Zr2AuAl2 (C2/m)

The starting structure is a calculated one from the Alexandria database (agm003392162).

Method
Structure relaxed by r2SCAN in our DFT code. Relaxed separately: PBEsol (our DFT code), the machine-learned potential PET-OMat-S and the hybrid HSE06 (our DFT code).

Computing times, on virtual CPUs of a shared AMD EPYC server
Method | k-points | One run
r2SCAN (our DFT code) | 8×8×4 | 83 s on 1 CPU
r2SCAN (VASP) | 8×8×4 | not given
PBEsol (our DFT code) | 8×8×4 | 71 s on 1 CPU
mBEEF (VASP) | 8×8×4 | not given
r2SCAN+SOC (our DFT code) | 8×8×4 | 1.7 min on 2 CPUs
HSE06 (our DFT code) | 8×8×4 | 59 s on 8 CPUs
PET-OMat-S | n/a | under 1 s on 1 CPU
One run is the wall time to compute the 10-atom cell from scratch, at fixed geometry with those k-points, plus any analysis of its bands, orbitals and charges, which differs between methods.

HSE06 tends to make a metal's bands too wide and its moments too large, so a GGA is often nearer to measurement. The density of states is a broadened average over interpolated bands, and can be 20% or more from the value at the Fermi level itself. The k-mesh alone can make changes of about 3% in the density of states, so its trend here is hardly resolved.

Structure
data_Zr2AuAl2
_symmetry_space_group_name_H-M 'C2/m'
_symmetry_Int_Tables_number 12
_cell_length_a 10.304
_cell_length_b 4.203
_cell_length_c 9.91
_cell_angle_alpha 90
_cell_angle_beta 116.73
_cell_angle_gamma 90
loop_
_atom_site_label
_atom_site_fract_x
_atom_site_fract_y
_atom_site_fract_z
Al1 0.6409 0 0.0602
Al2 0.5323 0 0.3866
Zr1 0.0063 0 0.1823
Zr2 0.1796 0 0.5971
Au1 0.2831 0 0.1611

Stability
At 0 K, PBEsol finds no imaginary vibration at the zone centre.

Properties
Property | Method and value
Formation energy (eV/atom) | r2SCAN gives −0.620, PBEsol gives −0.575, PET-OMat-S gives −0.558, HSE06 gives −0.620
Bulk modulus (GPa) | PBEsol gives 127, PET-OMat-S gives 113, HSE06 gives 127
Density of states within 0.4 eV of E_F (states/eV per atom) | r2SCAN gives 0.56, PBEsol gives 0.63, HSE06 gives 0.42
Shear modulus (GPa) | PBEsol gives 59, PET-OMat-S gives 51, HSE06 gives 64

The force field EAM has no result, as it relaxes the crystal to another structure.